Relaxed structures: LuVO4

In LuVO4, one Lu atom in 4 was replaced by Ca, Ti or Sr. All runs used one cell of 24 atoms, in which the atoms and the lattice relaxed.

LuVO4 (started in I41/a), relaxed in r2SCAN+D3(BJ):
{"group": "C2/c", "cell": {"a": 7.01, "b": 10.947, "c": 4.957, "beta": 134.99}, "sites": [["Lu", "4e", 0, 0.375, 0.75], ["O", "8f", 0.1508, 0.2065, 0.1448], ["O", "8f", 0.244, 0.4565, 0.3431], ["V", "4e", 0, 0.125, 0.25]]}

Ca substituting for Lu in LuVO4 (I41/a), 1 in 4, spin-polarized, relaxed in r2SCAN:
24
Lattice="2.4971 2.4919 5.5497 -2.4971 -2.4919 5.5497 5.0021 -4.9917 0" pbc="T T T"
O 3.812 -3.233 0.91
O 1.271 -1.719 0.869
Lu 5 -2.498 2.781
V 2.499 -0.002 2.78
O 3.239 -3.686 3.656
O 1.807 -1.227 3.739
O 0.796 -3.757 4.666
O 5.715 -3.694 4.657
O 4.285 -1.301 4.657
O -0.792 -1.23 4.666
Lu 2.498 -2.491 5.548
Lu 2.5 2.487 5.548
V 0.021 -4.988 5.553
V 4.985 -4.992 5.553
O 1.23 -0.777 6.419
O 3.691 -4.255 6.459
O 1.308 -3.234 7.444
O 6.225 -3.193 7.355
O -1.304 -1.754 7.444
O 3.775 -1.803 7.355
V 5 -2.498 8.316
Ca 2.499 -0.002 8.32
O 4.264 -3.802 9.206
O 0.694 -1.269 9.289

Ca substituting for Lu in LuVO4 (I41/a), 1 in 4, spin-polarized, relaxed in PBEsol:
24
Lattice="2.4874 2.484 5.5245 -2.4874 -2.484 5.5245 4.98 -4.9732 0" pbc="T T T"
O 3.796 -3.22 0.911
O 1.26 -1.706 0.872
Lu 4.979 -2.488 2.767
V 2.489 -0.001 2.767
O 3.229 -3.67 3.647
O 1.796 -1.226 3.727
O 0.796 -3.738 4.637
O 5.695 -3.678 4.63
O 4.263 -1.297 4.63
O -0.793 -1.233 4.637
V 0.02 -4.971 5.526
V 4.962 -4.973 5.526
Lu 2.49 -2.484 5.524
Lu 2.487 2.481 5.524
O 3.674 -4.239 6.435
O 1.23 -0.78 6.396
O 6.202 -3.186 7.318
O 3.755 -1.79 7.318
O 1.306 -3.225 7.405
O -1.303 -1.746 7.405
V 4.979 -2.488 8.28
Ca 2.489 -0.001 8.282
O 4.241 -3.79 9.171
O 0.694 -1.261 9.252

Ca substituting for Lu in LuVO4 (I41/a), 1 in 4, spin-polarized, relaxed in r2SCAN+D3(BJ):
24
Lattice="2.4893 2.4816 5.5257 -2.4893 -2.4816 5.5257 4.9939 -4.9785 0" pbc="T T T"
O 3.807 -3.229 0.909
O 1.269 -1.709 0.872
Lu 4.99 -2.493 2.771
V 2.493 -0.004 2.764
O 3.237 -3.676 3.645
O 1.799 -1.224 3.724
O 0.798 -3.745 4.641
O 5.708 -3.687 4.635
O 4.272 -1.299 4.635
O -0.79 -1.225 4.641
V 0.023 -4.971 5.531
V 4.978 -4.978 5.531
Lu 2.493 -2.483 5.523
Lu 2.493 2.476 5.523
O 3.684 -4.239 6.435
O 1.228 -0.78 6.398
O 6.213 -3.193 7.32
O 3.767 -1.793 7.32
O 1.308 -3.229 7.407
O -1.3 -1.741 7.407
V 4.99 -2.493 8.28
Ca 2.493 -0.004 8.285
O 4.254 -3.792 9.171
O 0.698 -1.266 9.249

Ti substituting for Lu in LuVO4 (I41/a), 1 in 4, spin-polarized, relaxed in r2SCAN:
24
Lattice="2.4204 2.4026 5.4446 -2.4204 -2.4026 5.4446 4.9826 -4.9474 0" pbc="T T T"
V 2.45 -2.502 0.083
O 3.672 -3.415 0.949
O 1.133 -1.725 0.893
O 1.541 -1.463 3.448
O 3.243 -3.737 3.62
O 5.807 -3.75 4.524
O 4.087 -1.269 4.524
O 0.754 -3.694 4.609
O -0.683 -1.183 4.609
Lu 2.414 -2.475 5.44
Lu -2.343 -2.401 5.44
V 0.041 0.028 5.527
O 1.359 -0.748 6.337
O 3.802 -4.006 6.394
O 1.28 -3.3 7.24
O -1.209 -1.576 7.24
O 6.344 -3.417 7.4
O 3.55 -1.601 7.4
V 4.947 -2.509 8.08
Ti 2.456 -0.036 8.095
Lu 2.527 -4.912 8.156
V 0.035 -2.438 8.15
O 0.95 -1.011 8.893
O 4.231 -3.684 9.064

Ti substituting for Lu in LuVO4 (I41/a), 1 in 4, spin-polarized, relaxed in PBEsol:
24
Lattice="2.4353 2.4235 5.3814 -2.4353 -2.4235 5.3814 4.9184 -4.8947 0" pbc="T T T"
V 2.438 -2.445 0.028
O 3.649 -3.318 0.932
O 1.131 -1.733 0.905
Lu 4.906 -2.459 2.69
V 2.447 -0.012 2.703
O 1.578 -1.377 3.448
O 3.218 -3.68 3.608
O 5.747 -3.697 4.448
O 4.066 -1.221 4.448
O 0.709 -3.6 4.505
O -0.685 -1.27 4.505
Lu -2.393 -2.442 5.376
Lu 2.417 -2.429 5.376
V 0.021 -0.002 5.409
O 3.728 -4.024 6.314
O 1.328 -0.715 6.286
O 1.221 -3.237 7.144
O -1.197 -1.634 7.144
O 6.292 -3.334 7.31
O 3.52 -1.585 7.31
V 4.906 -2.459 8.025
Ti 2.447 -0.012 8.04
O 0.881 -1.071 8.83
O 4.159 -3.662 8.989

Ti substituting for Lu in LuVO4 (I41/a), 1 in 4, spin-polarized, relaxed in r2SCAN+D3(BJ):
24
Lattice="2.4165 2.3924 5.401 -2.4165 -2.3924 5.401 4.9816 -4.9335 0" pbc="T T T"
V 2.455 -2.482 0.081
O 3.666 -3.412 0.943
O 1.136 -1.717 0.898
O 1.554 -1.451 3.434
O 3.246 -3.728 3.6
O 5.8 -3.749 4.483
O 4.089 -1.258 4.483
O 0.75 -3.661 4.552
O -0.676 -1.198 4.552
Lu 2.42 -2.461 5.396
Lu -2.346 -2.398 5.396
V 0.036 0.016 5.482
O 3.806 -3.989 6.344
O 1.354 -0.749 6.299
O 1.276 -3.305 7.166
O -1.202 -1.555 7.166
O 6.344 -3.41 7.341
O 3.545 -1.598 7.341
V 4.944 -2.504 8.012
Lu 2.528 -4.896 8.09
V 0.037 -2.43 8.074
Ti 2.454 -0.037 8.055
O 0.937 -1.015 8.835
O 4.227 -3.673 9.001

Sr substituting for Lu in LuVO4 (I41/a), 1 in 4, spin-polarized, relaxed in r2SCAN:
24
Lattice="2.5153 2.4992 5.6267 -2.5153 -2.4992 5.6267 5.0518 -5.0197 0" pbc="T T T"
O 1.314 -1.701 0.827
O 3.867 -3.242 0.932
Lu 5.047 -2.515 2.825
V 2.521 -0.005 2.828
O 3.256 -3.697 3.672
O 1.881 -1.221 3.824
O 5.729 -3.705 4.738
O 4.364 -1.326 4.738
O 0.857 -3.809 4.768
O -0.846 -1.2 4.768
V 0.046 -5.018 5.637
V 5.016 -5.011 5.637
Lu 2.535 -2.512 5.622
Lu 7.558 -2.518 5.622
O 1.212 -0.809 6.454
O 3.711 -4.287 6.559
O 6.253 -3.178 7.411
O 3.84 -1.852 7.411
O 1.342 -3.224 7.584
O -1.331 -1.785 7.584
V 5.047 -2.515 8.415
Sr 2.521 -0.005 8.435
O 4.322 -3.833 9.299
O 0.645 -1.289 9.45

Sr substituting for Lu in LuVO4 (I41/a), 1 in 4, spin-polarized, relaxed in PBEsol:
24
Lattice="2.506 2.4934 5.5954 -2.506 -2.4934 5.5954 5.0245 -4.9994 0" pbc="T T T"
O 1.301 -1.687 0.829
O 3.843 -3.23 0.933
Lu 5.021 -2.503 2.806
V 2.509 -0.003 2.808
O 3.245 -3.678 3.663
O 1.867 -1.22 3.804
O 0.855 -3.79 4.732
O 5.707 -3.686 4.704
O 4.336 -1.319 4.704
O -0.849 -1.203 4.732
V 0.044 -5.003 5.604
V 4.987 -4.989 5.604
Lu 2.526 -2.506 5.592
Lu 7.516 -2.5 5.592
O 1.211 -0.812 6.424
O 3.694 -4.269 6.528
O 6.226 -3.168 7.372
O 3.817 -1.838 7.372
O 1.337 -3.217 7.533
O -1.331 -1.776 7.533
V 5.021 -2.503 8.376
Sr 2.509 -0.003 8.387
O 4.292 -3.821 9.258
O 0.645 -1.28 9.4

Sr substituting for Lu in LuVO4 (I41/a), 1 in 4, spin-polarized, relaxed in r2SCAN+D3(BJ):
24
Lattice="2.5079 2.4883 5.6009 -2.5079 -2.4883 5.6009 5.0457 -5.0066 0" pbc="T T T"
O 1.312 -1.691 0.829
O 3.865 -3.238 0.932
Lu 5.038 -2.511 2.814
V 2.515 -0.008 2.81
O 3.255 -3.686 3.661
O 1.873 -1.218 3.806
O 0.86 -3.799 4.74
O 5.724 -3.699 4.715
O 4.352 -1.323 4.715
O -0.845 -1.192 4.74
V 0.049 -5.002 5.614
V 5.012 -4.996 5.614
Lu 2.532 -2.505 5.595
Lu 7.545 -2.517 5.595
O 1.21 -0.812 6.43
O 3.704 -4.272 6.532
O 6.24 -3.179 7.374
O 3.836 -1.842 7.374
O 1.343 -3.219 7.544
O -1.328 -1.772 7.544
V 5.038 -2.511 8.378
Sr 2.515 -0.008 8.397
O 4.314 -3.824 9.262
O 0.65 -1.285 9.407
